Tetragonal Na4TaNb3N8 from first principles

Na4TaNb3N8 was built from KTaN2 (I-42d) by replacing 75% of the Ta by Nb in an ordered pattern, then replacing K by Na.

Method
r2SCAN: meta-GGA DFT (VASP), gave the structure
HSE06: hybrid DFT (Quantum ESPRESSO), at the r2SCAN geometry
PBEsol: plane-wave DFT (VASP), relaxed for itself
SevenNet-l3i5: machine-learned potential, relaxed for itself

Computing times, on virtual CPUs of a shared Intel Xeon server
Method | k-points | One run
r2SCAN (VASP) | 5×5×3 | not given
PBEsol (VASP) | 5×5×3 | not given
HSE06 (Quantum ESPRESSO) | 3×3×2 | 13 min on 16 CPUs
SevenNet-l3i5 | n/a | 1.1 s on 1 CPU
One run is the wall time to compute the 16-atom cell from scratch, at fixed geometry with those k-points, plus any analysis of its bands, orbitals and charges, which differs between methods.

Optical values are for the mean permittivity over polarisations, from direct transitions, broadened by 0.1 eV or more, and lack excitons, local fields and phonons. They have a k-mesh of their own (8×8×4), which can leave them a few per cent off. For HSE06 they come from the transitions of r2SCAN, all moved by the difference between the direct gaps, which can jump by a few tenths of an eV where that gap changes its k-point or its bands. The onset of absorption is not the band gap. In tests on known crystals, it was typically 23% too low in PBEsol and 8% too low in r2SCAN, but 9% too high with the hybrid HSE06. In tests on transparent crystals, the index at 589 nm was typically 11% too high in PBEsol and 6% too high in r2SCAN, and 3 or 4% off with the hybrid HSE06. In tests on known crystals, the index and extinction at 193 nm were typically 0.1 off, and at times 0.6. A method whose gap is too narrow can find absorption in a crystal that is really transparent at that wavelength.

Structure
Tetragonal, P-4 (No. 81), with a = 5.329 Å, c = 8.768 Å
N 4h (0.250, 0.166, 0.375), 4h (0.666, 1/4, 0.125)
Na 2g (0, 1/2, 0.251), 1a (0, 0, 0), 1d (1/2, 1/2, 1/2)
Nb 2g (1/2, 0, 0.250), 1b (0, 0, 1/2)
Ta 1c (1/2, 1/2, 0)

Na has 4 N at 2.48 Å; Ta has 4 N at 1.94 Å; Nb has 4 N at 1.94 Å.

Properties
Property | r2SCAN | HSE06 | PBEsol | SevenNet-l3i5
Band gap (eV) | 2.85 | 3.43 | 2.49 | n/a
Formation energy (eV/atom) | −1.049 | n/a | −0.893 | −0.822
Volume per atom (Å³) | 15.57 | n/a | 15.50 | 16.25
Onset of strong absorption (10 per μm), in eV | 3.14 | 3.70 | 2.78 | n/a
Reflectance at 589 nm (%) | 21.2 | 18.7 | 24.8 | n/a
Refractive index at 589 nm | 2.71 | 2.53 | 2.98 | n/a
Extinction coefficient at 193 nm | 1.63 | 1.15 | 1.60 | n/a
Bulk modulus (GPa) | n/a | n/a | n/a | 69

In r2SCAN the gap is direct; the valence edge is mainly N p; the conduction edge is mainly Nb d.

Stability
At 0 K, SevenNet-l3i5 finds no imaginary vibration in a supercell of 64 atoms.